Computed properties of CsLiMgTe2 (C2/m)

CsLiMgTe2 was built from CsLiMgS2 (C2/m) by replacing S by Te.

We optimised the atoms and lattice with plane-wave HSE06 in our DFT code, keeping the symmetry. For comparison we relaxed it with r2SCAN (our DFT code) and the machine-learned potential MACE-MPA-0.

Computing times, on virtual CPUs of a shared Intel Xeon server
Method | k-points | One run
HSE06 (our DFT code) | 5×5×5 | 74 s on 8 CPUs
r2SCAN (our DFT code) | 7×7×7 | 3.1 min on 2 CPUs
mTASK (VASP) | 7×7×7 | not given
r2SCAN+rVV10 (our DFT code) | 7×7×7 | 2.3 min on 2 CPUs
MACE-MPA-0 | n/a | under 1 s on 1 CPU
One run is the wall time to compute the 10-atom cell from scratch, at fixed geometry with those k-points, plus any analysis of its bands, orbitals and charges, which differs between methods. Semilocal runs correct the energies, forces and stresses of HSE06 (our DFT code) for a coarse k-mesh, and a single run's time leaves them out.

Spin-orbit coupling is left out of the properties listed below, though the crystal holds Te. The HSE06 k-mesh is coarse, which can put its gap about 0.05 eV off.

The crystal is monoclinic (C2/m). Its primitive cell in POSCAR format:
CsLiMgTe2
1.0
0 -4.6543 0
-7.5133 2.3271 0.0605
-1.673 2.3271 -10.0214
Li Mg Te Cs
2 2 4 2
Direct
0.6512 0.8663 0.4361
0.3488 0.1337 0.5639
0.9715 0.6127 0.3303
0.0285 0.3873 0.6697
0.8359 0.2435 0.4283
0.1641 0.7565 0.5717
0.5375 0.263 0.812
0.4625 0.737 0.188
0.8319 0.7981 0.8658
0.1681 0.2019 0.1342

At 0 K, HSE06 finds no imaginary vibration at the zone centre.

Property | HSE06 | r2SCAN | MACE-MPA-0
Band gap (eV) | 3.11 | 2.88 | n/a
Formation energy (eV/atom) | −1.200 | −1.252 | −1.082
Volume per atom (Å³) | 35.09 | 35.16 | 35.82
Bulk modulus (GPa) | n/a | n/a | 19
Harmonic-mean electron mass (m_e) | n/a | 0.286 | n/a
Shear modulus (GPa) | n/a | n/a | 11

In HSE06 the gap is direct. mTASK in the program VASP disagrees on the band gap, giving 4.72 eV. The hybrid DD-r2SCANH in our DFT code has no result, as it needs a permittivity, and no sound one was reached.